Relaxed structures: SnGeBi2Te5

Shear strain was applied to SnGeBi2Te5 between [1-100] and [0001]. The strain is the decrease of the right angle between them, in hundredths of a radian. Indices refer to the conventional cell of the ordered crystal (R3m). Only the atoms relaxed in the strained cells.

SnGeBi2Te5 (R3m), relaxed in rev-vdW-DF2 (Quantum ESPRESSO):
{"group": "R3m", "cell": {"a": 4.35, "c": 54.584}, "sites": [["Bi", "3a", 0, 0, 0.3102], ["Bi", "3a", 0, 0, 0.9009], ["Ge", "3a", 0, 0, 0.0898], ["Sn", "3a", 0, 0, 0.4919], ["Te", "3a", 0, 0, 0.0089], ["Te", "3a", 0, 0, 0.2009], ["Te", "3a", 0, 0, 0.3979], ["Te", "3a", 0, 0, 0.6043], ["Te", "3a", 0, 0, 0.7954]]}

SnGeBi2Te5 (R3m), +1.5% shear strain between [1-100] and [0001], relaxed in rev-vdW-DF2 (Quantum ESPRESSO) (doubtful):
{"group": "Cm", "cell": {"a": 7.534, "b": 4.35, "c": 18.333, "beta": 97.01}, "sites": [["Bi", "2a", 0.1014, 0, 0.2974], ["Bi", "2a", 0.1982, 0.5, 0.0696], ["Ge", "2a", 0.4024, 0.5, 0.7306], ["Sn", "2a", 0.0046, 0.5, 0.5243], ["Te", "2a", 0.004, 0, 0.9735], ["Te", "2a", 0.0911, 0.5, 0.8063], ["Te", "2a", 0.198, 0, 0.6138], ["Te", "2a", 0.2984, 0.5, 0.3972], ["Te", "2a", 0.4018, 0, 0.1873]]}

SnGeBi2Te5 (R3m), +3% shear strain between [1-100] and [0001], relaxed in rev-vdW-DF2 (Quantum ESPRESSO) (doubtful):
{"group": "Cm", "cell": {"a": 7.535, "b": 4.35, "c": 18.297, "beta": 96.17}, "sites": [["Bi", "2a", 0.1046, 0, 0.2975], ["Bi", "2a", 0.2085, 0.5, 0.0697], ["Ge", "2a", 0.3916, 0.5, 0.7304], ["Sn", "2a", 0.0004, 0.5, 0.5242], ["Te", "2a", 0.019, 0, 0.9735], ["Te", "2a", 0.0771, 0.5, 0.806], ["Te", "2a", 0.1905, 0, 0.6137], ["Te", "2a", 0.2985, 0.5, 0.3974], ["Te", "2a", 0.4096, 0, 0.1875]]}

SnGeBi2Te5 (R3m), +4.5% shear strain between [1-100] and [0001], relaxed in rev-vdW-DF2 (Quantum ESPRESSO) (doubtful):
{"group": "Cm", "cell": {"a": 7.536, "b": 4.35, "c": 18.262, "beta": 95.32}, "sites": [["Bi", "2a", 0.109, 0, 0.2975], ["Bi", "2a", 0.2213, 0.5, 0.0695], ["Ge", "2a", 0.3774, 0.5, 0.7306], ["Sn", "2a", 0.4953, 0, 0.5242], ["Te", "2a", 0.0364, 0, 0.9733], ["Te", "2a", 0.0598, 0.5, 0.8062], ["Te", "2a", 0.1821, 0, 0.6139], ["Te", "2a", 0.2995, 0.5, 0.3974], ["Te", "2a", 0.4191, 0, 0.1875]]}
